Relaxed structures: GaS

Sheets with different numbers of (0001) layers were taken from layered GaS, stacked as in the bulk. Each sheet stands free in vacuum, and its atoms and in-plane lattice relaxed.

A sheet of GaS (P63/mmc), 4 layers, relaxed in PBE+D3(BJ) (GPAW):
16
Lattice="3.6056 0 0 -1.8028 3.1225 0 0 0 40.7533" pbc="T T F"
S 1.803 1.041 6.464
Ga 0 2.082 7.569
Ga 0 2.082 10.026
S 1.803 1.041 11.127
S 0 2.082 14.196
Ga 1.803 1.041 15.295
Ga 1.803 1.041 17.75
S 0 2.082 18.85
S 1.803 1.041 21.904
Ga 0 2.082 23.003
Ga 0 2.082 25.458
S 1.803 1.041 26.558
S 0 2.082 29.626
Ga 1.803 1.041 30.727
Ga 1.803 1.041 33.184
S 0 2.082 34.289
